Relaxed structures: NbAs

In NbAs, every Nb atom was replaced by Mo or Ta. Each began in the structure of NbAs, and the atoms and the lattice relaxed within its symmetry.

MoAs (I41md), held on the lattice of NbAs, relaxed in PBEsol (VASP):
{"group": "I4_1md", "cell": {"a": 3.44, "c": 11.595}, "sites": [["As", "4a", 0, 0, 0.8321], ["Mo", "4a", 0, 0, 0.2509]]}
